Relaxed structures: Ga2Al2N3As

Biaxial strain was applied to Ga2Al2N3As in the (010) plane. Positive strain is tensile. Indices refer to the conventional cell of the ordered crystal (Cm). The atoms and the rest of the lattice relaxed, so that the only stress is the imposed one.

Ga2Al2N3As (Cm), relaxed in LDA (VASP):
{"group": "Cm", "cell": {"a": 12.297, "b": 3.318, "c": 5.733, "beta": 116.62}, "sites": [["Al", "2a", 0.2459, 0, 0.5848], ["Al", "2a", 0.2783, 0.5, 0.104], ["As", "2a", 0.069, 0.5, 0.8922], ["Ga", "2a", 0.0018, 0.5, 0.1999], ["Ga", "2a", 0.4738, 0.5, 0.6109], ["N", "2a", 0.0636, 0, 0.4025], ["N", "2a", 0.2965, 0.5, 0.4633], ["N", "2a", 0.3212, 0, 0.9924]]}

Ga2Al2N3As (Cm), +1% biaxial strain in the (010) plane, relaxed in LDA (VASP):
{"group": "Cm", "cell": {"a": 12.421, "b": 3.29, "c": 5.79, "beta": 116.62}, "sites": [["Al", "2a", 0.2461, 0, 0.5837], ["Al", "2a", 0.2776, 0.5, 0.1038], ["As", "2a", 0.069, 0.5, 0.8956], ["Ga", "2a", 0.0008, 0.5, 0.1992], ["Ga", "2a", 0.4739, 0.5, 0.609], ["N", "2a", 0.0639, 0, 0.4043], ["N", "2a", 0.2975, 0.5, 0.4627], ["N", "2a", 0.3211, 0, 0.9917]]}

Ga2Al2N3As (Cm), +2% biaxial strain in the (010) plane, relaxed in LDA (VASP):
{"group": "Cm", "cell": {"a": 12.544, "b": 3.266, "c": 5.848, "beta": 116.62}, "sites": [["Al", "2a", 0.2229, 0, 0.8962], ["Al", "2a", 0.2538, 0.5, 0.4175], ["As", "2a", 0.431, 0, 0.1015], ["Ga", "2a", 0.0001, 0.5, 0.8015], ["Ga", "2a", 0.0259, 0, 0.3926], ["N", "2a", 0.1788, 0.5, 0.0085], ["N", "2a", 0.2016, 0, 0.5377], ["N", "2a", 0.4359, 0.5, 0.5944]]}

Ga2Al2N3As (Cm), +3% biaxial strain in the (010) plane, relaxed in LDA (VASP):
{"group": "Cm", "cell": {"a": 12.667, "b": 3.237, "c": 5.905, "beta": 116.62}, "sites": [["Al", "2a", 0.2232, 0, 0.896], ["Al", "2a", 0.2537, 0.5, 0.4187], ["As", "2a", 0.431, 0, 0.0985], ["Ga", "2a", 0.001, 0.5, 0.802], ["Ga", "2a", 0.0258, 0, 0.3951], ["N", "2a", 0.1788, 0.5, 0.0085], ["N", "2a", 0.2008, 0, 0.538], ["N", "2a", 0.4356, 0.5, 0.5933]]}

Ga2Al2N3As (Cm), +3% biaxial strain in the (010) plane, other dimensions held, relaxed in LDA (VASP):
{"group": "Cm", "cell": {"a": 12.667, "b": 3.318, "c": 5.905, "beta": 116.62}, "sites": [["Al", "2a", 0.2232, 0, 0.8959], ["Al", "2a", 0.2538, 0.5, 0.4204], ["As", "2a", 0.4317, 0, 0.1025], ["Ga", "2a", 0.0006, 0.5, 0.802], ["Ga", "2a", 0.0246, 0, 0.3911], ["N", "2a", 0.1788, 0.5, 0.0047], ["N", "2a", 0.2008, 0, 0.537], ["N", "2a", 0.4366, 0.5, 0.5963]]}
